Relaxed structures: YAgS2

In YAgS2, every S atom was replaced by Se or Te. Each began in the structure of YAgS2, and the atoms and the lattice relaxed within its symmetry.

YAgSe2 (P3m1), relaxed in r2SCAN (VASP):
{"group": "P3m1", "cell": {"a": 4.195, "c": 6.922}, "sites": [["Ag", "1a", 0, 0, 0.0006], ["Se", "1a", 0, 0, 0.6275], ["Se", "1c", "2/3", "1/3", 0.1788], ["Y", "1b", "1/3", "2/3", 0.4169]]}

YAgTe2 (P3m1), relaxed in r2SCAN (VASP):
{"group": "P3m1", "cell": {"a": 4.479, "c": 7.333}, "sites": [["Ag", "1a", 0, 0, 0.0098], ["Te", "1a", 0, 0, 0.6346], ["Te", "1c", "2/3", "1/3", 0.1662], ["Y", "1b", "1/3", "2/3", 0.4132]]}

YAgTe2 (P3m1), relaxed in PBEsol (Quantum ESPRESSO):
{"group": "P3m1", "cell": {"a": 4.438, "c": 7.15}, "sites": [["Ag", "1a", 0, 0, 0.0174], ["Te", "1a", 0, 0, 0.6352], ["Te", "1c", "2/3", "1/3", 0.1616], ["Y", "1b", "1/3", "2/3", 0.4096]]}

YAgSe2 (P3m1), held on the lattice of YAgS2, relaxed in r2SCAN (VASP):
{"group": "P3m1", "cell": {"a": 4.031, "c": 6.626}, "sites": [["Ag", "1a", 0, 0, 0.0055], ["Se", "1a", 0, 0, 0.6329], ["Se", "1c", "2/3", "1/3", 0.1716], ["Y", "1b", "1/3", "2/3", 0.4137]]}
